Relaxed structures: SiC

A uniaxial stress strained SiC along [0001]. Positive strain is tensile. The atoms and the rest of the lattice relaxed, so that the only stress is the imposed one.

SiC (P63mc), -1.5% uniaxial strain along [0001], relaxed in r2SCAN (VASP):
{"group": "P6_3mc", "cell": {"a": 3.082, "c": 19.83}, "sites": [["C", "2a", 0, 0, 0.0941], ["C", "2b", "1/3", "2/3", 0.2189], ["C", "2b", "1/3", "2/3", 0.4691], ["C", "2b", "1/3", "2/3", 0.8443], ["Si", "2a", 0, 0, 0.4999], ["Si", "2b", "1/3", "2/3", 0.1248], ["Si", "2b", "1/3", "2/3", 0.375], ["Si", "2b", "1/3", "2/3", 0.7499]]}

SiC (P63mc), +1.5% uniaxial strain along [0001], relaxed in r2SCAN (VASP):
{"group": "P6_3mc", "cell": {"a": 3.075, "c": 20.434}, "sites": [["C", "2a", 0, 0, 0.0937], ["C", "2b", "1/3", "2/3", 0.2186], ["C", "2b", "1/3", "2/3", 0.4688], ["C", "2b", "1/3", "2/3", 0.8439], ["Si", "2a", 0, 0, 0.0003], ["Si", "2b", "1/3", "2/3", 0.1252], ["Si", "2b", "1/3", "2/3", 0.3754], ["Si", "2b", "1/3", "2/3", 0.7502]]}

SiC (P63mc), +3% uniaxial strain along [0001], relaxed in r2SCAN (VASP):
{"group": "P6_3mc", "cell": {"a": 3.072, "c": 20.736}, "sites": [["C", "2a", 0, 0, 0.0936], ["C", "2b", "1/3", "2/3", 0.2185], ["C", "2b", "1/3", "2/3", 0.4687], ["C", "2b", "1/3", "2/3", 0.8438], ["Si", "2a", 0, 0, 0.0004], ["Si", "2b", "1/3", "2/3", 0.1253], ["Si", "2b", "1/3", "2/3", 0.3755], ["Si", "2b", "1/3", "2/3", 0.7503]]}

SiC (P63mc), +3% uniaxial strain along [0001], other dimensions held, relaxed in r2SCAN (VASP):
{"group": "P6_3mc", "cell": {"a": 3.078, "c": 20.736}, "sites": [["C", "2a", 0, 0, 0.0936], ["C", "2b", "1/3", "2/3", 0.2185], ["C", "2b", "1/3", "2/3", 0.4687], ["C", "2b", "1/3", "2/3", 0.8439], ["Si", "2a", 0, 0, 0.0003], ["Si", "2b", "1/3", "2/3", 0.1253], ["Si", "2b", "1/3", "2/3", 0.3754], ["Si", "2b", "1/3", "2/3", 0.7503]]}
